In5Sc3N8 (P222)

This crystal was derived from In5Ga3N8 (Cmm2; itself made from Ga3AlN4 by substitution) by replacing Ga by Sc, then rearranging the Sc and In atoms into a pattern of space group P222.

Method
We optimised the atoms and lattice with plane-wave PBEsol in VASP, keeping the symmetry. For comparison we relaxed it with the machine-learned potential SevenNet-l3i5.

Computing times, on virtual CPUs of a shared server
Method | k-points | One run
PBEsol (VASP) | 5×5×3 | 3.9 min on 4 CPUs
SevenNet-l3i5 | n/a | under 1 s on 1 CPU
One run is the wall time to compute the 16-atom cell from scratch, at fixed geometry with those k-points, plus any analysis of its bands, orbitals and charges, which differs between methods.

Properties
Property | Method and value
Band gap (eV) | PBEsol gives 1.11
Formation energy (eV/atom) | PBEsol gives −0.650, SevenNet-l3i5 gives −0.571
Volume per atom (Å³) | PBEsol gives 15.01, SevenNet-l3i5 gives 15.46
Bulk modulus (GPa) | SevenNet-l3i5 gives 126
Harmonic-mean electron mass (m_e) | PBEsol gives 0.242
Harmonic-mean hole mass (m_e) | PBEsol gives 1.65

In PBEsol the gap is indirect; the valence edge is mainly N p.

Stability
At 0 K, SevenNet-l3i5 finds no imaginary vibration in a supercell of 64 atoms. In PBEsol another ordering, of space group Cmm2, lies 4 meV/atom lower.

Structure
{"space_group": "P222 (No. 16)", "abc_angstrom": [4.9, 4.955, 9.889], "angles": [90, 90, 90], "sites": [["N", "4u", 0.2558, 0.2443, 0.1289], ["N", "4u", 0.2638, 0.2498, 0.624], ["Sc", "1h", 0.5, 0.5, 0.5], ["Sc", "2r", 0.5, 0, 0.2516], ["In", "2s", 0, 0.5, 0.2525], ["In", "1d", 0, 0, 0.5], ["In", "1a", 0, 0, 0], ["In", "1e", 0.5, 0.5, 0]]}

Sc has 4 N at 2.09 Å; In has 4 N at 2.16 to 2.17 Å.